Relaxed structures: TaNb2WS8

In TaNb2WS8, every S atom was replaced by O, Se or Te. Each began in the structure of TaNb2WS8, and the atoms and the lattice relaxed within its symmetry.

TaNb2WS8 (P-6m2), relaxed in rev-vdW-DF2 (VASP):
{"group": "P-6m2", "cell": {"a": 3.283, "c": 24.505}, "sites": [["Nb", "2h", "1/3", "2/3", 0.2505], ["S", "2h", "1/3", "2/3", 0.0645], ["S", "2h", "1/3", "2/3", 0.4373], ["S", "2i", "2/3", "1/3", 0.1861], ["S", "2i", "2/3", "1/3", 0.3151], ["Ta", "1e", "2/3", "1/3", 0], ["W", "1f", "2/3", "1/3", 0.5]]}

TaNb2WSe8 (P-6m2), relaxed in rev-vdW-DF2 (VASP):
{"group": "P-6m2", "cell": {"a": 3.409, "c": 25.94}, "sites": [["Nb", "2h", "1/3", "2/3", 0.2508], ["Se", "2h", "1/3", "2/3", 0.0655], ["Se", "2h", "1/3", "2/3", 0.4365], ["Se", "2i", "2/3", "1/3", 0.1853], ["Se", "2i", "2/3", "1/3", 0.3163], ["Ta", "1e", "2/3", "1/3", 0], ["W", "1f", "2/3", "1/3", 0.5]]}

TaNb2WTe8 (P-6m2), relaxed in rev-vdW-DF2 (VASP):
{"group": "P-6m2", "cell": {"a": 3.634, "c": 27.723}, "sites": [["Nb", "2h", "1/3", "2/3", 0.2512], ["Ta", "1e", "2/3", "1/3", 0], ["Te", "2h", "1/3", "2/3", 0.0668], ["Te", "2h", "1/3", "2/3", 0.4357], ["Te", "2i", "2/3", "1/3", 0.1844], ["Te", "2i", "2/3", "1/3", 0.318], ["W", "1f", "2/3", "1/3", 0.5]]}
